BaLaTi2O6 (Fm-3m)

This crystal was derived from BaFeO3 (Pm-3m) by replacing 50% of the Ba by La in an ordered pattern, then replacing Fe by Ti.

Method
We optimised the atoms and lattice with plane-wave LDA, keeping the symmetry. For comparison we relaxed it with the machine-learned potential SevenNet-0 and r2SCAN.

Computing times, on virtual CPUs of a shared Intel Xeon (Granite Rapids) server
Method | k-points | One run
LDA | 8×8×8 | 9.3 s on 1 CPU
r2SCAN | 8×8×8 | 19 s on 1 CPU
SevenNet-0 | n/a | under 1 s on 1 CPU
One run is the wall time to compute the 10-atom cell from scratch, at fixed geometry with those k-points, plus any analysis of its bands, orbitals and charges, which differs between methods.

A machine-learned potential finds that this structure, once disturbed, distorts and gains at least 6 meV per atom. The density of states is a broadened average over interpolated bands, and can be 20% or more from the value at the Fermi level itself.

Structure
{"space_group": "Fm-3m (No. 225)", "abc_angstrom": [7.806, 7.806, 7.806], "angles": [90, 90, 90], "sites": [["O", "24d", 0, 0.25, 0.25], ["Ti", "8c", 0.25, 0.25, 0.25], ["La", "4a", 0, 0, 0], ["Ba", "4b", 0, 0, 0.5]]}

Properties
Property | Method and value
Formation energy (eV/atom) | LDA gives −3.579, r2SCAN gives −3.474
Volume per atom (Å³) | LDA gives 11.89, SevenNet-0 gives 12.74, r2SCAN gives 12.45
Bulk modulus (GPa) | LDA gives 207, SevenNet-0 gives 159, r2SCAN gives 191
Density of states at E_F (states/eV per atom) | LDA gives 0.25, r2SCAN gives 0.27
Shear modulus (GPa) | LDA gives 113, SevenNet-0 gives 74, r2SCAN gives 107
Debye temperature from elasticity (K) | LDA gives 603, SevenNet-0 gives 497, r2SCAN gives 592
Highest phonon at Γ (cm⁻¹) | LDA gives 767, SevenNet-0 gives 630

It has no band gap in LDA, and the states at the Fermi level are mainly Ti d.

Stability
At 0 K, LDA finds it unstable, with imaginary vibration at the zone centre (down to 109i cm⁻¹).